Magnetic moments of Ho4Ni3Ge12 (Pmm2)

The starting structure is Materials Project mp-1224312.

VASP relaxed the atoms and the lattice in PBE, with PBE PAW potentials (Ni_pv, Ge_d, Ho_3), a 520 eV cutoff, Gaussian smearing of 0.1 eV and 7×7×1 k-points along the computed cell's own vectors. The spins are collinear and spin–orbit coupling is left out, so no moment has an orbital part. An atom's moment is the part within a sphere round it, so the atoms' moments needn't add up to the cell's.

Computing times, on virtual CPUs of a shared Intel Xeon server
Method | k-points | Work | Runs | Total CPU time
PBE (VASP) | 7×7×1 | 1 cell of 19 atoms, relaxed | 5 | 6.5 h
A total includes any relaxation, mostly from another method's geometry, and further runs for band edges, spin states, other properties or references, whose cells and meshes can differ.

The 4f electrons of Ho are frozen in the core, as in Ho³⁺, so no computed moment includes theirs. By Hund's rules the free ion has 10 μB, from spin and orbit together, and a crystal's field can lower that. The PBE formation energy is against the pure elements, each relaxed by the same method, and has no fitted corrections. In a test on known compounds, such values lay typically 0.05 eV per atom from measured enthalpies, and over 0.18 in one case of ten. It doesn't show whether the crystal is stable against other compounds.

The crystal is orthorhombic, Pmm2 (No. 25), with a = 4.049 Å, b = 4.066 Å, c = 21.520 Å. These and the sites are of the conventional cell, and the computed one has 19 atoms.

Element | Site | Position | Spin moment in PBE, without the 4f electrons of Ho (μB)
Ni | 1c | 1/2, 0, 0.6111 | 0.00
Ni | 1c | 1/2, 0, 0.3862 | 0.00
Ni | 1a | 0, 0, 0.8912 | 0.00
Ge | 1a | 0, 0, 0.4404 | 0.00
Ge | 1c | 1/2, 0, 0.9477 | 0.00
Ge | 1c | 1/2, 0, 0.0642 | 0.00
Ge | 1a | 0, 0, 0.5563 | 0.00
Ge | 1a | 0, 0, 0.2052 | 0.00
Ge | 1c | 1/2, 0, 0.7174 | 0.00
Ge | 1c | 1/2, 0, 0.2791 | 0.00
Ge | 1a | 0, 0, 0.7855 | 0.00
Ge | 1b | 0, 1/2, 0.0635 | 0.00
Ge | 1d | 1/2, 1/2, 0.5562 | 0.00
Ge | 1d | 1/2, 1/2, 0.4407 | 0.00
Ge | 1b | 0, 1/2, 0.9478 | 0.00
Ho | 1b | 0, 1/2, 0.3272 | 0.00
Ho | 1d | 1/2, 1/2, 0.8353 | 0.00
Ho | 1d | 1/2, 1/2, 0.1662 | 0.00
Ho | 1b | 0, 1/2, 0.6687 | 0.00

Net spin moment of the 19-atom cell, without the 4f electrons of Ho: PBE gives 0.00 μB
Formation energy: PBE gives −0.538 eV/atom
Volume: PBE gives 18.65 Å³ per atom

In PBE the state given has no atom with a moment of 0.1 μB or more, and no gap or one of under 0.1 eV. Its spins started with sizes of 1.5 μB on Ni. The crystal was first relaxed from a start with parallel spins, and two other patterns of signs were then tried at that geometry. Both ended with much the same moments as the first. An order that wasn't tried may lie lower. The relaxation kept the symmetry of the atoms and their starting spins. Any distortions of under 0.02 Å were then averaged out.